Relaxed structures: CdMnTe2

In CdMnTe2, one Te atom in 16 (next to 4 Cd and 2 Mn) was replaced by I or Bi. All runs used one cell of 32 atoms, in which the atoms and the lattice relaxed.

I substituting for Te (next to 4 Cd and 2 Mn) in CdMnTe2 (Cmmm), 1 in 16, spin-polarized, relaxed in PBE:
{"group": "Imm2", "cell": {"a": 8.476, "b": 16.929, "c": 12.008}, "sites": [["Cd", "8e", 0.238, 0.3696, 0.75], ["Cd", "8e", 0.2453, 0.3757, 0.25], ["I", "2a", 0, 0, 0.2503], ["Mn", "2a", 0, 0, 0.5127], ["Mn", "2a", 0, 0, 0.9871], ["Mn", "2b", 0, 0.5, 0.5004], ["Mn", "2b", 0, 0.5, 0.9988], ["Mn", "4d", 0, 0.2498, 0.9999], ["Mn", "4d", 0, 0.2499, 0.4992], ["Te", "2a", 0, 0, 0.75], ["Te", "2b", 0, 0.5, 0.2503], ["Te", "2b", 0, 0.5, 0.7502], ["Te", "4d", 0, 0.244, 0.7502], ["Te", "4d", 0, 0.2491, 0.2502], ["Te", "8e", 0.2482, 0.124, 0.0028], ["Te", "8e", 0.2483, 0.124, 0.4975]]}

Bi substituting for Te (next to 4 Cd and 2 Mn) in CdMnTe2 (Cmmm), 1 in 16, spin-polarized, relaxed in PBE:
{"group": "Imm2", "cell": {"a": 8.406, "b": 16.861, "c": 12.063}, "sites": [["Bi", "2a", 0, 0, 0.249], ["Cd", "8e", 0.2466, 0.3729, 0.7501], ["Cd", "8e", 0.2485, 0.3753, 0.2501], ["Mn", "2a", 0, 0, 0.5032], ["Mn", "2a", 0, 0, 0.9964], ["Mn", "2b", 0, 0.5, 0.0022], ["Mn", "2b", 0, 0.5, 0.4977], ["Mn", "4d", 0, 0.2495, 0.4994], ["Mn", "4d", 0, 0.2497, 0.0004], ["Te", "2a", 0, 0, 0.7508], ["Te", "2b", 0, 0.5, 0.2487], ["Te", "2b", 0, 0.5, 0.7512], ["Te", "4d", 0, 0.2481, 0.2489], ["Te", "4d", 0, 0.2503, 0.7511], ["Te", "8e", 0.2476, 0.3748, 0.4975], ["Te", "8e", 0.2497, 0.3747, 0.0027]]}
